Relaxed structures from a DFT study of As on O's site in NbO2 (I41/a)

They can include metastable forms and reference structures, such as a clean host or a free molecule. Learned potentials proposed many of the starting structures, and made any amorphous part.

A periodic cell (1 As, 32 Nb and 63 O atoms, atomic moments summing to 0.9 μB), relaxed in r2SCAN:
96
Lattice="-6.8629 -6.8629 -2.9952 -6.8629 6.8629 -2.9952 0 0 -11.981" pbc="T T T"
As -11.974 0.207 -16.52
O -7.039 -4.985 -15.03
O -10.639 -1.9 -14.998
O -7.048 1.712 -14.96
O -10.126 1.826 -14.946
Nb -8.727 -1.709 -14.846
Nb -8.59 1.875 -13.657
Nb -5.111 4.679 -13.727
Nb -5.12 -1.822 -13.639
O -5.147 0.226 -13.555
O -8.602 -0.163 -13.479
O -8.517 -3.234 -13.423
O -12.039 0.155 -13.389
O -5.159 2.774 -13.388
O -8.628 3.806 -13.448
O -5.187 -3.716 -13.157
Nb -8.439 -1.681 -12.154
Nb -1.8 -1.707 -12.157
O -7.264 -5.049 -11.962
O -10.417 -1.727 -11.969
O -3.759 -1.652 -11.973
O -6.466 -1.573 -11.95
Nb -5.334 1.353 -11.957
O -3.259 1.633 -11.991
O -9.953 1.685 -12.043
O -6.476 4.963 -12.02
O -7.234 1.661 -11.949
Nb -8.384 5.153 -11.854
Nb -11.869 1.695 -11.826
Nb -5.361 -5.196 -11.66
Nb -1.714 1.611 -10.669
O -5.167 2.988 -10.732
O -8.68 3.618 -10.556
O -8.576 -3.049 -10.513
O -8.62 -0.328 -10.494
O -1.605 -0.338 -10.493
O -12.033 0.138 -10.497
Nb -8.624 -4.988 -10.331
O -5.089 -3.64 -10.319
Nb -5.111 -1.706 -10.318
O -5.107 0.352 -10.305
Nb -8.642 1.597 -10.33
Nb -5.137 4.948 -10.328
O -7.033 -5.141 -9.108
O -6.679 -1.639 -9.063
O -10.637 -1.717 -9.003
O -3.605 -1.617 -8.969
O -7.056 1.795 -9.048
O -3.116 1.791 -9.038
Nb -5.026 2.029 -8.964
O -6.726 5.086 -8.959
O -10.146 1.737 -8.919
Nb -8.692 -1.709 -8.829
Nb -8.595 1.897 -7.654
Nb -5.129 5 -7.705
Nb -5.15 -1.515 -7.601
O -1.694 -0.139 -7.602
O -5.194 -3.599 -7.502
O -8.61 -0.139 -7.467
O -12.013 0.422 -7.508
O -5.184 0.428 -7.536
O -8.582 3.839 -7.497
O -8.477 -3.258 -7.445
Nb -11.993 -1.498 -7.356
O -5.146 3.066 -7.28
Nb -5.309 -5.179 -6.211
Nb -8.43 -1.682 -6.168
Nb -1.828 -1.674 -6.192
O -9.957 1.899 -6.062
O -7.225 -5.171 -5.974
O -10.44 -1.939 -6.033
O -3.788 -1.681 -5.974
O -7.261 1.703 -6.018
O -3.283 1.691 -6.002
O -6.463 5.155 -6.009
O -6.49 -1.672 -5.937
Nb -8.401 5.18 -5.859
Nb -5.341 1.696 -5.757
O -5.185 -3.771 -4.713
Nb -1.696 1.602 -4.681
O -8.595 3.627 -4.588
O -8.558 -3.05 -4.542
O -8.686 -0.326 -4.54
O -1.676 -0.327 -4.499
O -5.154 0.15 -4.483
O -5.16 3.239 -4.504
Nb -8.589 -4.981 -4.339
Nb -5.126 -1.858 -4.324
Nb -8.615 1.622 -4.319
Nb -4.983 1.666 -3.154
O -6.692 -1.676 -3.016
O -3.572 -1.614 -3.011
O -3.059 1.703 -3.013
O -6.686 4.897 -2.993
Nb -5.007 -4.675 -2.924
O -1.631 -0.16 -1.523

A periodic cell (1 As, 32 Nb and 63 O atoms, charge +1), relaxed in HSE06:
96
Lattice="-6.8629 -6.8629 -2.9952 -6.8629 6.8629 -2.9952 0 0 -11.981" pbc="T T T"
Nb -11.98 -1.692 -16.638
O -11.958 0.246 -16.406
O -9.753 1.819 -15.097
O -7.016 -5.104 -14.981
Nb -8.697 -2.132 -14.978
O -10.569 -1.997 -15.001
O -7.275 1.523 -14.704
Nb -8.647 -5.063 -13.745
Nb -5.121 -1.676 -13.649
O -4.935 -3.607 -13.549
O -8.597 -0.479 -13.463
As -11.406 0.278 -13.487
O -5.17 0.276 -13.488
O -5.247 3.167 -13.493
O -8.526 3.709 -13.506
Nb -8.929 1.417 -13.444
O -8.608 -3.133 -13.288
Nb -5.46 -5.029 -12.225
Nb -5.369 1.724 -12.224
Nb -8.395 5.077 -12.214
Nb -1.865 -1.76 -12.138
O -7.264 -5.119 -12.008
O -6.518 -1.727 -11.997
O -7.29 1.7 -11.993
O -3.388 1.687 -11.989
O -10.534 -1.881 -11.915
O -3.757 -1.671 -11.943
O -9.926 2.092 -11.87
O -6.472 5.076 -11.894
Nb -8.407 -1.708 -11.761
O -5.257 0.326 -10.669
O -5.166 -3.609 -10.649
O -1.67 -0.332 -10.499
O -8.655 -0.131 -10.527
O -5.219 2.825 -10.506
O -8.595 -3.218 -10.441
O -12.006 0.442 -10.441
O -8.46 3.922 -10.448
Nb -5.133 -1.597 -10.261
Nb -8.581 1.979 -10.283
Nb -5.178 4.71 -10.221
Nb -8.735 -1.653 -9.166
Nb -5.137 -4.713 -9.084
O -7.029 -5.034 -8.951
O -3.506 -1.773 -8.964
O -10.674 -1.684 -8.982
Nb -5.058 1.273 -8.962
O -3.223 1.596 -8.968
O -10.078 1.77 -8.977
O -6.729 -1.678 -8.946
O -7.095 1.681 -8.941
O -6.618 5.225 -8.939
Nb -5.111 -1.622 -7.699
O -1.667 -0.333 -7.681
Nb -8.61 2.002 -7.654
Nb -5.158 4.852 -7.576
O -8.594 -3.057 -7.503
O -8.592 -0.272 -7.513
O -12.008 0.387 -7.529
O -5.231 2.997 -7.477
O -8.552 3.882 -7.508
O -5.142 -3.708 -7.355
Nb -12.011 -1.63 -7.295
O -5.192 0.311 -7.276
Nb -1.795 1.61 -7.234
Nb -8.382 -1.638 -6.223
Nb -5.345 -5.245 -6.074
O -7.264 1.667 -6.139
O -7.228 -5.109 -5.985
O -10.479 -1.655 -5.97
O -6.503 -1.742 -5.995
O -3.673 -1.64 -6.016
Nb -1.823 -1.295 -5.992
O -6.509 5.208 -6.005
Nb -11.821 1.72 -5.894
O -9.889 1.671 -5.945
O -3.353 1.759 -5.935
Nb -8.422 5.157 -5.752
Nb -5.328 1.713 -5.702
O -8.58 -3.059 -4.727
Nb -1.787 1.644 -4.659
O -5.09 -3.799 -4.489
O -8.48 -0.427 -4.518
O -5.182 0.116 -4.493
O -5.222 3.324 -4.493
O -8.41 3.588 -4.507
Nb -8.234 1.521 -4.431
Nb -8.646 -5.004 -4.313
Nb -5.106 -1.834 -4.331
O -1.715 -0.311 -4.294
Nb -5.214 1.714 -3.151
O -6.643 -1.853 -2.993
O -3.59 -1.719 -3.022
O -3.234 1.742 -3.029
O -6.653 5.219 -2.931
O -1.688 -0.209 -1.456

A periodic cell (1 As, 32 Nb and 63 O atoms, charge -1), relaxed in HSE06:
96
Lattice="-6.8629 -6.8629 -2.9952 -6.8629 6.8629 -2.9952 0 0 -11.981" pbc="T T T"
O -11.965 0.144 -16.459
O -9.736 1.821 -15.118
O -7.012 -5.112 -15.011
Nb -8.684 -2.127 -14.978
O -10.551 -1.991 -14.987
O -7.269 1.522 -14.72
Nb -8.616 -5.056 -13.752
Nb -5.116 -1.725 -13.641
Nb -5.124 4.973 -13.633
O -4.947 -3.649 -13.526
O -8.561 -0.48 -13.489
O -5.163 0.259 -13.529
O -8.558 3.717 -13.502
As -11.364 0.333 -13.42
Nb -8.93 1.423 -13.444
O -5.241 3.028 -13.425
O -8.49 -3.128 -13.304
Nb -5.426 -5.138 -12.26
Nb -8.399 5.1 -12.22
Nb -1.86 -1.755 -12.147
O -7.244 -5.172 -12.016
O -6.488 -1.683 -12.003
Nb -5.361 1.464 -12.015
O -3.364 1.597 -12.01
O -7.31 1.655 -12.013
O -10.382 -1.919 -11.949
O -3.752 -1.665 -11.942
O -9.936 2.133 -11.865
O -6.498 5.085 -11.915
Nb -8.428 -1.696 -11.759
O -5.137 -3.681 -10.731
O -5.186 2.895 -10.657
O -1.652 -0.323 -10.532
O -8.644 -0.098 -10.522
O -8.508 3.942 -10.48
O -8.513 -3.211 -10.42
O -11.998 0.448 -10.445
O -5.236 0.352 -10.437
Nb -8.602 1.977 -10.294
Nb -5.15 -1.742 -10.248
Nb -5.159 4.805 -10.202
Nb -8.709 -1.637 -9.161
O -7.011 -4.99 -8.954
Nb -5.155 -4.567 -8.992
O -10.646 -1.673 -8.974
O -3.537 -1.664 -8.988
O -10.092 1.761 -8.982
O -7.087 1.836 -8.98
O -3.154 1.777 -9.016
O -6.744 -1.604 -8.909
Nb -5.019 1.942 -8.887
O -6.707 5.233 -8.943
Nb -5.112 -1.643 -7.69
O -1.698 -0.31 -7.711
Nb -8.613 2.002 -7.666
Nb -5.125 4.987 -7.666
O -8.584 -3.066 -7.504
O -8.615 -0.243 -7.502
O -12.013 0.338 -7.515
O -5.149 0.379 -7.539
O -8.582 3.871 -7.491
Nb -11.998 -1.703 -7.303
O -5.137 -3.66 -7.221
Nb -1.769 1.625 -7.241
O -5.198 3.065 -7.249
Nb -8.387 -1.633 -6.232
O -7.262 1.633 -6.162
Nb -5.351 -5.273 -6.022
O -7.23 -5.119 -5.999
O -10.478 -1.702 -5.963
O -6.511 -1.692 -5.986
O -3.679 -1.617 -5.991
Nb -1.802 -1.279 -6.015
O -6.503 5.221 -6.028
Nb -11.811 1.663 -5.879
O -9.881 1.673 -5.95
O -3.335 1.724 -5.943
Nb -8.395 5.153 -5.765
Nb -5.326 1.652 -5.717
O -8.558 -3.058 -4.73
Nb -1.784 1.637 -4.666
O -5.094 -3.834 -4.487
O -8.484 -0.433 -4.519
O -5.224 3.28 -4.528
O -8.387 3.583 -4.522
O -5.174 0.071 -4.447
Nb -8.224 1.517 -4.441
Nb -8.648 -5.004 -4.313
Nb -5.081 -1.865 -4.328
O -1.736 -0.313 -4.296
Nb -5.221 1.694 -3.168
O -6.626 -1.873 -2.997
O -3.578 -1.747 -3.008
O -3.225 1.744 -3.045
O -6.648 5.164 -2.937
O -1.667 -0.211 -1.469

A periodic cell (1 As, 32 Nb and 63 O atoms, net moment 1 μB), relaxed in HSE06:
96
Lattice="-6.8629 -6.8629 -2.9952 -6.8629 6.8629 -2.9952 0 0 -11.981" pbc="T T T"
O -11.95 0.166 -16.42
O -9.747 1.804 -15.101
O -7.009 -5.131 -14.997
Nb -8.682 -2.133 -14.976
O -10.553 -1.978 -14.989
O -7.266 1.531 -14.713
Nb -8.618 -5.066 -13.747
O -4.932 -3.66 -13.567
Nb -5.122 -1.734 -13.633
Nb -5.114 5.049 -13.645
O -8.564 -0.477 -13.487
O -5.138 0.236 -13.544
O -8.563 3.716 -13.488
As -11.375 0.314 -13.403
Nb -8.918 1.415 -13.439
O -5.239 3.065 -13.425
O -8.496 -3.137 -13.303
Nb -5.42 -5.097 -12.232
Nb -8.384 5.088 -12.206
Nb -1.861 -1.764 -12.14
Nb -5.355 1.548 -12.139
O -7.23 -5.166 -12.007
O -6.488 -1.68 -12.011
O -3.367 1.623 -11.994
O -7.298 1.659 -12.005
O -10.384 -1.919 -11.946
O -3.761 -1.664 -11.946
O -9.932 2.109 -11.868
O -6.495 5.09 -11.92
Nb -8.436 -1.703 -11.759
O -5.163 -3.604 -10.699
O -5.207 2.885 -10.655
O -1.669 -0.336 -10.51
O -8.631 -0.115 -10.509
O -5.228 0.379 -10.479
O -8.517 3.932 -10.487
O -8.501 -3.213 -10.413
O -12.001 0.389 -10.419
Nb -5.157 -1.59 -10.28
Nb -8.598 1.965 -10.292
Nb -5.162 4.787 -10.201
Nb -8.73 -1.647 -9.155
Nb -5.145 -4.597 -9.062
O -10.647 -1.68 -8.976
O -3.578 -1.675 -8.989
O -10.086 1.749 -8.979
O -7.089 1.811 -8.964
O -3.164 1.773 -8.989
O -6.716 5.224 -8.96
O -7.002 -5.014 -8.947
O -6.712 -1.615 -8.919
Nb -5.025 1.974 -8.905
Nb -5.115 -1.571 -7.666
O -1.718 -0.319 -7.704
Nb -8.614 1.998 -7.658
Nb -5.136 4.989 -7.668
O -8.569 -3.065 -7.502
O -8.594 -0.26 -7.502
O -12.007 0.343 -7.523
O -5.152 0.38 -7.513
O -8.584 3.866 -7.497
O -5.134 -3.699 -7.3
Nb -12.01 -1.689 -7.311
Nb -1.771 1.621 -7.232
O -5.197 3.066 -7.249
Nb -8.382 -1.64 -6.227
O -7.259 1.637 -6.151
Nb -5.341 -5.271 -6.054
O -7.222 -5.124 -5.989
O -10.474 -1.696 -5.974
O -6.494 -1.718 -5.988
O -3.694 -1.639 -6.004
Nb -1.808 -1.286 -6.005
O -6.512 5.207 -6.025
Nb -11.81 1.656 -5.886
O -9.881 1.652 -5.942
O -3.332 1.723 -5.936
Nb -8.409 5.147 -5.758
Nb -5.322 1.661 -5.711
O -8.557 -3.062 -4.728
Nb -1.775 1.629 -4.664
O -5.09 -3.849 -4.488
O -8.477 -0.435 -4.517
O -5.168 0.071 -4.462
O -5.22 3.28 -4.517
O -8.405 3.576 -4.509
Nb -8.226 1.514 -4.437
Nb -8.641 -5.012 -4.311
Nb -5.08 -1.872 -4.325
O -1.741 -0.317 -4.293
Nb -5.209 1.686 -3.16
O -6.627 -1.875 -3
O -3.581 -1.756 -3.013
O -3.221 1.745 -3.033
O -6.653 5.17 -2.928
O -1.681 -0.217 -1.46

A periodic cell (1 As, 32 Nb and 63 O atoms, charge +1), relaxed in DD-RSH-CAM:
96
Lattice="-6.8629 -6.8629 -2.9952 -6.8629 6.8629 -2.9952 0 0 -11.981" pbc="T T T"
Nb -11.982 -1.693 -16.64
O -11.981 0.249 -16.418
O -9.723 1.819 -15.088
O -7.024 -5.096 -14.979
Nb -8.696 -2.129 -14.976
O -10.559 -1.988 -15.015
O -7.264 1.517 -14.711
Nb -8.651 -5.066 -13.749
Nb -5.116 -1.675 -13.662
O -4.962 -3.605 -13.517
O -8.593 -0.485 -13.457
As -11.399 0.284 -13.493
O -5.172 0.267 -13.476
O -5.24 3.161 -13.491
O -8.522 3.739 -13.507
Nb -8.911 1.414 -13.438
O -8.615 -3.132 -13.294
Nb -5.488 -5.036 -12.232
Nb -5.361 1.72 -12.218
Nb -8.401 5.084 -12.204
Nb -1.867 -1.75 -12.139
O -7.286 -5.118 -12.014
O -6.523 -1.728 -11.993
O -7.284 1.701 -11.994
O -3.382 1.692 -11.995
O -10.547 -1.883 -11.911
O -3.751 -1.671 -11.947
O -9.917 2.088 -11.878
O -6.48 5.069 -11.896
Nb -8.402 -1.713 -11.76
O -5.249 0.322 -10.658
O -5.18 -3.62 -10.649
O -1.668 -0.334 -10.499
O -8.652 -0.139 -10.525
O -5.212 2.824 -10.508
O -8.601 -3.22 -10.439
O -12.008 0.48 -10.446
O -8.467 3.918 -10.447
Nb -5.133 -1.613 -10.269
Nb -8.583 1.971 -10.287
Nb -5.182 4.712 -10.219
Nb -8.732 -1.658 -9.16
Nb -5.144 -4.69 -9.07
O -7.03 -5.026 -8.958
O -3.514 -1.762 -8.963
O -10.674 -1.689 -8.991
Nb -5.061 1.276 -8.966
O -3.231 1.595 -8.961
O -10.069 1.771 -8.975
O -6.725 -1.677 -8.949
O -7.099 1.684 -8.941
O -6.612 5.217 -8.936
Nb -5.113 -1.632 -7.701
O -1.673 -0.332 -7.667
Nb -8.607 2.004 -7.654
Nb -5.158 4.831 -7.573
O -8.594 -3.053 -7.498
O -8.591 -0.287 -7.51
O -12.01 0.386 -7.524
O -5.229 2.985 -7.475
O -8.553 3.878 -7.509
O -5.136 -3.706 -7.349
Nb -12.009 -1.643 -7.299
O -5.194 0.31 -7.293
Nb -1.797 1.616 -7.229
Nb -8.385 -1.635 -6.21
Nb -5.342 -5.251 -6.055
O -7.264 1.675 -6.132
O -7.224 -5.108 -5.991
O -10.488 -1.655 -5.968
O -6.507 -1.737 -6.002
O -3.672 -1.634 -6.015
Nb -1.825 -1.305 -5.993
O -6.507 5.199 -6.006
Nb -11.82 1.733 -5.894
O -9.899 1.684 -5.948
O -3.349 1.75 -5.93
Nb -8.421 5.159 -5.757
Nb -5.324 1.704 -5.704
O -8.576 -3.06 -4.719
Nb -1.78 1.647 -4.661
O -5.097 -3.789 -4.489
O -8.48 -0.416 -4.53
O -5.179 0.121 -4.501
O -5.212 3.313 -4.492
O -8.412 3.595 -4.508
Nb -8.23 1.534 -4.422
Nb -8.64 -5.007 -4.309
Nb -5.114 -1.831 -4.336
O -1.714 -0.316 -4.304
Nb -5.199 1.706 -3.145
O -6.64 -1.848 -2.999
O -3.595 -1.726 -3.028
O -3.225 1.736 -3.034
O -6.644 5.216 -2.94
O -1.685 -0.208 -1.463

A periodic cell (1 As, 32 Nb and 63 O atoms, charge -1), relaxed in DD-RSH-CAM:
96
Lattice="-6.8629 -6.8629 -2.9952 -6.8629 6.8629 -2.9952 0 0 -11.981" pbc="T T T"
O -11.98 0.158 -16.462
O -9.709 1.821 -15.105
O -7.02 -5.109 -15.007
Nb -8.685 -2.119 -14.975
O -10.543 -1.984 -15.003
O -7.258 1.523 -14.727
Nb -8.62 -5.058 -13.753
Nb -5.119 -1.722 -13.641
Nb -5.126 4.989 -13.638
O -4.957 -3.647 -13.526
O -8.561 -0.478 -13.481
O -5.162 0.256 -13.52
O -8.556 3.742 -13.499
As -11.365 0.331 -13.434
Nb -8.91 1.421 -13.439
O -5.235 3.036 -13.427
O -8.506 -3.128 -13.311
Nb -5.448 -5.128 -12.267
Nb -8.401 5.101 -12.208
Nb -1.86 -1.749 -12.148
O -7.257 -5.166 -12.022
O -6.498 -1.693 -12.006
Nb -5.352 1.486 -12.028
O -3.358 1.608 -12.014
O -7.303 1.657 -12.014
O -10.391 -1.916 -11.943
O -3.749 -1.672 -11.948
O -9.925 2.122 -11.872
O -6.504 5.08 -11.915
Nb -8.434 -1.702 -11.758
O -5.147 -3.677 -10.726
O -5.182 2.893 -10.651
O -1.655 -0.329 -10.528
O -8.638 -0.108 -10.518
O -5.235 0.353 -10.457
O -8.513 3.935 -10.481
O -8.524 -3.21 -10.416
O -12.003 0.462 -10.436
Nb -5.152 -1.734 -10.255
Nb -8.601 1.965 -10.295
Nb -5.163 4.799 -10.195
Nb -8.706 -1.641 -9.155
O -7.014 -4.985 -8.953
Nb -5.159 -4.568 -8.997
O -10.644 -1.676 -8.979
O -3.545 -1.664 -8.99
O -10.083 1.756 -8.979
O -7.092 1.836 -8.98
O -3.159 1.773 -9.011
O -6.741 -1.611 -8.912
Nb -5.019 1.922 -8.892
O -6.707 5.214 -8.937
Nb -5.114 -1.645 -7.696
O -1.699 -0.311 -7.697
Nb -8.609 1.999 -7.663
Nb -5.129 4.97 -7.658
O -8.585 -3.06 -7.497
O -8.608 -0.258 -7.494
O -12.014 0.344 -7.517
O -5.153 0.377 -7.543
O -8.587 3.86 -7.486
Nb -11.999 -1.706 -7.308
O -5.192 3.051 -7.256
O -5.13 -3.665 -7.234
Nb -1.771 1.63 -7.234
Nb -8.386 -1.636 -6.22
O -7.26 1.644 -6.153
Nb -5.345 -5.269 -6.019
O -7.222 -5.119 -5.999
O -10.485 -1.696 -5.964
O -6.512 -1.694 -5.993
O -3.677 -1.616 -5.991
Nb -1.803 -1.293 -6.013
O -6.508 5.208 -6.025
Nb -11.808 1.672 -5.886
O -9.887 1.674 -5.948
O -3.327 1.714 -5.935
Nb -8.401 5.153 -5.767
Nb -5.319 1.655 -5.719
O -8.557 -3.057 -4.72
Nb -1.777 1.638 -4.661
O -5.097 -3.827 -4.486
O -8.478 -0.423 -4.527
O -5.175 0.077 -4.456
O -5.214 3.275 -4.526
O -8.394 3.591 -4.52
Nb -8.221 1.525 -4.436
Nb -8.641 -5.007 -4.311
Nb -5.084 -1.856 -4.328
O -1.732 -0.317 -4.305
Nb -5.204 1.693 -3.164
O -6.623 -1.869 -3.001
O -3.586 -1.746 -3.01
O -3.22 1.738 -3.046
O -6.643 5.165 -2.943
O -1.67 -0.212 -1.472

A periodic cell (1 As, 32 Nb and 63 O atoms, net moment 1 μB), relaxed in DD-RSH-CAM:
96
Lattice="-6.8629 -6.8629 -2.9952 -6.8629 6.8629 -2.9952 0 0 -11.981" pbc="T T T"
O -11.965 0.18 -16.427
O -9.722 1.802 -15.091
O -7.017 -5.126 -14.994
Nb -8.684 -2.121 -14.975
O -10.545 -1.97 -15.003
O -7.26 1.535 -14.721
Nb -8.621 -5.068 -13.748
O -4.941 -3.657 -13.571
Nb -5.126 -1.731 -13.631
Nb -5.117 5.062 -13.649
O -8.566 -0.474 -13.479
O -5.143 0.234 -13.534
O -8.564 3.739 -13.485
As -11.382 0.313 -13.416
Nb -8.898 1.418 -13.436
O -5.232 3.076 -13.43
O -8.512 -3.136 -13.313
Nb -5.441 -5.088 -12.235
Nb -8.387 5.09 -12.196
Nb -1.862 -1.757 -12.141
Nb -5.343 1.566 -12.149
O -7.242 -5.157 -12.014
O -6.497 -1.689 -12.012
O -3.759 -1.668 -11.951
O -3.36 1.632 -12.002
O -7.29 1.663 -12.011
O -10.394 -1.917 -11.939
O -9.921 2.097 -11.876
O -6.502 5.082 -11.922
Nb -8.443 -1.708 -11.76
O -5.169 -3.602 -10.693
O -5.2 2.878 -10.646
O -1.671 -0.341 -10.507
O -8.624 -0.124 -10.508
O -5.227 0.376 -10.493
O -8.524 3.926 -10.49
O -8.51 -3.211 -10.41
O -12.008 0.392 -10.406
Nb -5.16 -1.584 -10.287
Nb -8.597 1.954 -10.295
Nb -5.167 4.779 -10.194
Nb -8.726 -1.651 -9.151
Nb -5.147 -4.597 -9.068
O -10.643 -1.682 -8.98
O -3.588 -1.671 -8.99
O -10.076 1.743 -8.978
O -7.094 1.812 -8.965
O -3.17 1.769 -8.984
O -6.716 5.202 -8.954
O -7.005 -5.007 -8.947
O -6.708 -1.619 -8.921
Nb -5.025 1.953 -8.904
Nb -5.119 -1.573 -7.668
O -1.716 -0.321 -7.689
Nb -8.61 1.995 -7.656
Nb -5.14 4.975 -7.66
O -8.571 -3.059 -7.497
O -8.589 -0.273 -7.495
O -12.007 0.349 -7.521
O -5.157 0.378 -7.511
O -8.59 3.855 -7.492
O -5.127 -3.709 -7.31
Nb -12.01 -1.694 -7.317
O -5.19 3.054 -7.253
Nb -1.771 1.627 -7.228
Nb -8.382 -1.644 -6.218
Nb -5.334 -5.272 -6.051
O -7.256 1.649 -6.14
O -7.213 -5.124 -5.99
O -10.482 -1.689 -5.974
O -6.497 -1.718 -5.993
O -3.693 -1.636 -6.004
Nb -1.809 -1.302 -6.005
O -6.517 5.194 -6.02
Nb -11.808 1.664 -5.891
O -9.886 1.655 -5.941
O -3.322 1.712 -5.928
Nb -8.417 5.148 -5.76
Nb -5.313 1.663 -5.711
O -8.556 -3.06 -4.718
Nb -1.766 1.63 -4.659
O -5.09 -3.844 -4.486
O -8.471 -0.425 -4.524
O -5.169 0.077 -4.467
O -5.208 3.274 -4.515
O -8.413 3.585 -4.507
Nb -8.226 1.522 -4.434
Nb -8.632 -5.015 -4.313
Nb -5.084 -1.864 -4.326
O -1.735 -0.323 -4.303
Nb -5.19 1.685 -3.151
O -6.623 -1.87 -3.004
O -3.589 -1.753 -3.017
O -3.215 1.739 -3.033
O -6.648 5.17 -2.934
O -1.682 -0.218 -1.463

A periodic cell (32 Nb and 64 O atoms), relaxed in HSE06:
96
Lattice="-6.8629 -6.8629 -2.9952 -6.8629 6.8629 -2.9952 0 0 -11.981" pbc="T T T"
O -11.98 0.162 -16.394
O -6.993 -5.125 -15.005
Nb -8.714 -2.126 -14.976
O -10.579 -1.81 -14.962
O -10.078 1.682 -14.932
O -7.091 1.68 -14.94
Nb -8.594 -5.046 -13.696
Nb -5.132 5.003 -13.664
Nb -5.156 -1.579 -13.636
Nb -8.589 1.452 -13.62
O -8.588 -0.433 -13.5
O -11.972 0.326 -13.484
O -5.19 0.316 -13.485
O -5.169 3.095 -13.463
O -8.572 3.699 -13.497
O -5.116 -3.63 -13.422
O -8.584 -3.104 -13.276
Nb -12.001 -1.571 -13.291
Nb -8.405 5.084 -12.22
Nb -5.311 -5.153 -12.123
Nb -1.896 -1.756 -12.137
O -7.198 -5.17 -11.981
O -10.485 -1.71 -11.984
O -6.537 -1.72 -11.989
O -9.945 1.741 -11.993
O -7.242 1.738 -11.999
O -3.33 1.679 -12.017
O -6.526 5.146 -11.961
O -3.795 -1.711 -11.949
Nb -11.885 1.736 -11.776
Nb -5.292 1.714 -11.791
Nb -8.433 -1.694 -11.736
O -5.152 -3.764 -10.488
O -1.703 -0.331 -10.503
O -8.581 -0.134 -10.469
O -5.223 0.175 -10.49
O -5.193 3.254 -10.504
O -8.576 3.885 -10.523
O -8.566 -3.212 -10.439
O -11.976 0.198 -10.416
Nb -5.171 -1.861 -10.303
Nb -8.589 1.944 -10.314
Nb -5.015 1.703 -9.151
Nb -8.757 -1.673 -9.142
O -6.984 -5.173 -9.018
O -10.653 -1.721 -8.951
O -3.625 -1.717 -8.994
O -3.13 1.703 -8.986
O -6.689 5.228 -8.975
O -6.683 -1.711 -8.932
O -10.076 1.752 -8.942
O -7.091 1.754 -8.939
Nb -5.132 -1.573 -7.675
O -1.727 -0.364 -7.705
Nb -8.588 1.983 -7.631
Nb -5.157 5.018 -7.642
O -8.56 -3.097 -7.508
O -8.569 -0.267 -7.506
O -12.016 0.332 -7.496
O -5.165 0.336 -7.479
O -5.189 3.118 -7.48
O -8.586 3.864 -7.509
O -5.114 -3.595 -7.408
Nb -12.034 -1.575 -7.304
Nb -1.727 1.587 -7.271
Nb -8.405 -1.65 -6.228
Nb -5.312 -5.139 -6.126
O -7.199 -5.123 -5.989
O -10.486 -1.716 -5.998
O -6.523 -1.709 -5.969
O -3.716 -1.621 -5.973
Nb -1.851 -1.304 -5.992
O -9.948 1.689 -6.005
O -7.245 1.693 -6.002
O -3.326 1.747 -6.018
O -6.54 5.156 -5.998
Nb -11.886 1.694 -5.788
Nb -5.294 1.723 -5.811
Nb -8.434 5.127 -5.746
O -8.586 -3.067 -4.709
Nb -1.727 1.615 -4.711
O -5.112 -3.757 -4.493
O -8.582 -0.453 -4.532
O -5.189 0.185 -4.512
O -5.224 3.255 -4.51
O -8.591 3.568 -4.479
Nb -8.592 -5.017 -4.276
Nb -5.139 -1.852 -4.306
O -1.726 -0.327 -4.294
Nb -8.594 1.49 -4.32
Nb -5.013 1.724 -3.156
O -6.692 -1.796 -2.987
O -3.621 -1.723 -3.004
O -3.128 1.736 -3.006
O -6.687 5.141 -2.943
O -1.71 -0.217 -1.456
